Relaxed structures: ScInGa2O6

Biaxial strain was applied to ScInGa2O6 in the (0001) plane. Positive strain is tensile. The atoms and the rest of the lattice relaxed, so that the only stress is the imposed one.

ScInGa2O6 (R3), -1.5% biaxial strain in the (0001) plane, relaxed in PBEsol (Quantum ESPRESSO):
{"group": "R3", "cell": {"a": 5.108, "c": 14.196}, "sites": [["Ga", "3a", 0, 0, 0.3488], ["Ga", "3a", 0, 0, 0.6494], ["In", "3a", 0, 0, 0.138], ["O", "9b", 0.0101, 0.6992, 0.2549], ["O", "9b", 0.0523, 0.3558, 0.4138], ["Sc", "3a", 0, 0, 0.8578]]}

ScInGa2O6 (R3), -0.75% biaxial strain in the (0001) plane, relaxed in PBEsol (Quantum ESPRESSO):
{"group": "R3", "cell": {"a": 5.147, "c": 14.1}, "sites": [["Ga", "3a", 0, 0, 0.3513], ["Ga", "3a", 0, 0, 0.6506], ["In", "3a", 0, 0, 0.8625], ["O", "9b", 0.0229, 0.3856, 0.9195], ["O", "9b", 0.0328, 0.6767, 0.4118], ["Sc", "3a", 0, 0, 0.1418]]}

ScInGa2O6 (R3), +0.75% biaxial strain in the (0001) plane, relaxed in PBEsol (Quantum ESPRESSO):
{"group": "R3", "cell": {"a": 5.225, "c": 13.915}, "sites": [["Ga", "3a", 0, 0, 0.3506], ["Ga", "3a", 0, 0, 0.6473], ["In", "3a", 0, 0, 0.1367], ["O", "9b", 0.0099, 0.6999, 0.2548], ["O", "9b", 0.0521, 0.3572, 0.4141], ["Sc", "3a", 0, 0, 0.8588]]}

ScInGa2O6 (R3), +1.5% biaxial strain in the (0001) plane, relaxed in PBEsol (Quantum ESPRESSO):
{"group": "R3", "cell": {"a": 5.263, "c": 13.825}, "sites": [["Ga", "3a", 0, 0, 0.3534], ["Ga", "3a", 0, 0, 0.6488], ["In", "3a", 0, 0, 0.8636], ["O", "9b", 0.0243, 0.3852, 0.9192], ["O", "9b", 0.0334, 0.6765, 0.4119], ["Sc", "3a", 0, 0, 0.1409]]}

ScInGa2O6 (R3), +1.5% biaxial strain in the (0001) plane, other dimensions held, relaxed in PBEsol (Quantum ESPRESSO):
{"group": "R3", "cell": {"a": 5.263, "c": 14.007}, "sites": [["Ga", "3a", 0, 0, 0.3526], ["Ga", "3a", 0, 0, 0.6493], ["In", "3a", 0, 0, 0.863], ["O", "9b", 0.0242, 0.385, 0.9194], ["O", "9b", 0.033, 0.6762, 0.4118], ["Sc", "3a", 0, 0, 0.1413]]}
